Computed properties of TiPd3Au2 (Cmmm)

The starting structure is a calculated one from the Alexandria database (agm005639842).

Method
Our DFT code relaxed the cell in r2SCAN, with our DFT code's soft PAW datasets, plane waves to 500 eV, Gaussian smearing of 0.1 eV. A copy was also relaxed with the hybrid HSE06 (our DFT code), PBEsol (our DFT code) and the machine-learned potential PET-OMat-S.

Computing times, on virtual CPUs of a shared AMD EPYC server
Method | k-points | One run
r2SCAN (our DFT code) | 9×9×9 | 76 s on 1 CPU
r2SCAN (VASP) | 9×9×9 | not given
PBEsol (our DFT code) | 9×9×9 | 46 s on 1 CPU
r2SCAN+rVV10 (our DFT code) | 9×9×9 | 43 s on 1 CPU
HSE06 (our DFT code) | 7×7×7 | 52 s on 4 CPUs
HISS (our DFT code) | 7×7×7 | 44 s on 4 CPUs
PET-OMat-S | n/a | under 1 s on 1 CPU
PBEsol+DMFT (w2dynamics) | 10×10×10 | not given
One run is the wall time to compute the 6-atom cell from scratch, at fixed geometry with those k-points, plus any analysis of its bands, orbitals and charges, which differs between methods. DMFT's k-points and times are for primitive cells, which can have fewer atoms, and one run covers its bands and all the iterations of its loop.

HSE06 tends to make a metal's bands too wide and its moments too large, so a GGA is often nearer to measurement. The density of states is a broadened average over interpolated bands, and can be 20% or more from the value at the Fermi level itself.

Structure
data_TiPd3Au2
_symmetry_space_group_name_H-M 'Cmmm'
_symmetry_Int_Tables_number 65
_cell_length_a 4.023
_cell_length_b 12.129
_cell_length_c 3.86
_cell_angle_alpha 90
_cell_angle_beta 90
_cell_angle_gamma 90
loop_
_atom_site_label
_atom_site_fract_x
_atom_site_fract_y
_atom_site_fract_z
Ti1 0 0 0
Pd1 0 0.5 0.5
Pd2 0 0.1596 0.5
Au1 0 0.3381 0

Stability
At 0 K, PBEsol finds no imaginary vibration at the zone centre.

Properties
Property | r2SCAN | HSE06 | PBEsol | PET-OMat-S
Formation energy (eV/atom) | −0.464 | −0.520 | −0.466 | −0.457
Volume per atom (Å³) | 15.69 | 15.67 | 15.31 | 16.02
Bulk modulus (GPa) | n/a | n/a | 193 | 158
Density of states at E_F (states/eV per atom) | 0.45 | 0.34 | 0.48 | n/a
Shear modulus (GPa) | n/a | n/a | 72 | 60
Debye temperature from elasticity (K) | n/a | n/a | 308 | 283
Highest phonon at Γ (cm⁻¹) | n/a | n/a | 228 | 202

It has no band gap in r2SCAN, and the states at the Fermi level are mainly Ti d and Pd d. It has none in HSE06 or HISS either. The force field EAM disagrees on the shear modulus, giving 34 GPa. Dynamical mean-field theory (PBEsol+DMFT in w2dynamics; U = 5.1 eV and J = 0.7 eV on Pd d; U = 3.7 eV and J = 0.57 eV on Ti d) describes the paramagnet at 600 K. Such results depend on U and J. The paramagnet is a Fermi liquid. It has a mass enhancement of 1.1 and no large unscreened d moment.